Relaxed structures: In2AlAsSb2

In In2AlAsSb2, every Al atom was replaced by B or Ga. Each began in the structure of In2AlAsSb2, and the atoms and the lattice relaxed within its symmetry.

In2AlAsSb2 (I-4m2), relaxed in r2SCAN (VASP):
{"group": "I-4m2", "cell": {"a": 4.439, "c": 18.866}, "sites": [["Al", "2b", 0, 0, 0.5], ["As", "2d", 0, 0.5, 0.75], ["In", "4e", 0, 0, 0.171], ["Sb", "4f", 0, 0.5, 0.0798]]}

In2AlAsSb2 (I-4m2), relaxed in LDA (CP2K):
{"group": "I-4m2", "cell": {"a": 4.384, "c": 18.621}, "sites": [["Al", "2b", 0, 0, 0.5], ["As", "2d", 0, 0.5, 0.75], ["In", "4e", 0, 0, 0.1708], ["Sb", "4f", 0, 0.5, 0.0797]]}

In2BAsSb2 (I-4m2), relaxed in PBEsol (VASP):
{"group": "I-4m2", "cell": {"a": 4.137, "c": 18.537}, "sites": [["As", "2d", 0, 0.5, 0.75], ["B", "2b", 0, 0, 0.5], ["In", "4e", 0, 0, 0.1644], ["Sb", "4f", 0, 0.5, 0.0651]]}

In2BAsSb2 (I-4m2), relaxed in LDA (CP2K):
{"group": "I-4m2", "cell": {"a": 4.108, "c": 18.38}, "sites": [["As", "2d", 0, 0.5, 0.75], ["B", "2b", 0, 0, 0.5], ["In", "4e", 0, 0, 0.1643], ["Sb", "4f", 0, 0.5, 0.0654]]}

In2GaAsSb2 (I-4m2), relaxed in PBEsol (VASP):
{"group": "I-4m2", "cell": {"a": 4.411, "c": 18.769}, "sites": [["As", "2d", 0, 0.5, 0.75], ["Ga", "2b", 0, 0, 0.5], ["In", "4e", 0, 0, 0.1707], ["Sb", "4f", 0, 0.5, 0.0794]]}

In2GaAsSb2 (I-4m2), relaxed in LDA (CP2K):
{"group": "I-4m2", "cell": {"a": 4.374, "c": 18.611}, "sites": [["As", "2d", 0, 0.5, 0.75], ["Ga", "2b", 0, 0, 0.5], ["In", "4e", 0, 0, 0.1705], ["Sb", "4f", 0, 0.5, 0.0794]]}

In2GaAsSb2 (I-4m2), held on the lattice of In2AlAsSb2, relaxed in r2SCAN (VASP):
{"group": "I-4m2", "cell": {"a": 4.448, "c": 18.794}, "sites": [["As", "2d", 0, 0.5, 0.75], ["Ga", "2b", 0, 0, 0.5], ["In", "4e", 0, 0, 0.1708], ["Sb", "4f", 0, 0.5, 0.0794]]}

In2GaAsSb2 (I-4m2), held on the lattice of In2AlAsSb2, relaxed in PBEsol (VASP):
{"group": "I-4m2", "cell": {"a": 4.436, "c": 18.695}, "sites": [["As", "2d", 0, 0.5, 0.75], ["Ga", "2b", 0, 0, 0.5], ["In", "4e", 0, 0, 0.1707], ["Sb", "4f", 0, 0.5, 0.0795]]}

In2GaAsSb2 (I-4m2), held on the lattice of In2AlAsSb2, relaxed in LDA (CP2K):
{"group": "I-4m2", "cell": {"a": 4.396, "c": 18.527}, "sites": [["As", "2d", 0, 0.5, 0.75], ["Ga", "2b", 0, 0, 0.5], ["In", "4e", 0, 0, 0.1705], ["Sb", "4f", 0, 0.5, 0.0794]]}
